Hexagonal CaCuN from first principles

CaCuN was modelled from CaCuP (P63/mmc) by replacing P by N.

The geometry is from r2SCAN (our DFT code, 500 eV cutoff) under symmetry constraints. Single-point runs followed with the hybrid HSE06 (our DFT code). Values from PBEsol (our DFT code) follow a separate relaxation.

Computing times, on virtual CPUs of a shared Intel Xeon (Granite Rapids) server
Method | k-points | One run
r2SCAN (our DFT code) | 11×11×5 | 26 s on 1 CPU
r2SCAN (GPAW) | 11×11×5 | not given
PBEsol (our DFT code) | 11×11×5 | 13 s on 1 CPU
rSCAN (VASP) | 11×11×5 | not given
HSE06 (our DFT code) | 6×6×3 | 1.9 min on 1 CPU
One run is the wall time to compute the 6-atom cell from scratch, at fixed geometry with those k-points, plus any analysis of its bands, orbitals and charges, which differs between methods.

A machine-learned potential finds that this structure, once disturbed, distorts and gains at least 269 meV per atom.

The crystal is hexagonal (P63/mmc). Its primitive cell in JSON:
{"lattice_angstrom": [[3.5675, 0.0, 0.0], [-1.7837, 3.0895, 0.0], [0.0, 0.0, 7.2081]], "species": ["N", "N", "Ca", "Ca", "Cu", "Cu"], "fractional": [[0.6667, 0.3333, 0.75], [0.3333, 0.6667, 0.25], [0.0, 0.0, 0.5], [0.0, 0.0, 0.0], [0.3333, 0.6667, 0.75], [0.6667, 0.3333, 0.25]]}

Property | Method and value
Band gap (eV) | r2SCAN gives 0.00, HSE06 gives 0.65, PBEsol gives 0.00
Formation energy (eV/atom) | r2SCAN gives −0.288, PBEsol gives −0.273
Volume per atom (Å³) | r2SCAN gives 13.24, PBEsol gives 13.01
Bulk modulus (GPa) | PBEsol gives 109
Shear modulus (GPa) | PBEsol gives 53
Debye temperature from elasticity (K) | PBEsol gives 459

It has no band gap in r2SCAN. Local-orbital LDA in the program SIESTA disagrees on the formation energy, giving −0.623 eV/atom.

At 0 K, PBEsol finds no imaginary vibration at the zone centre.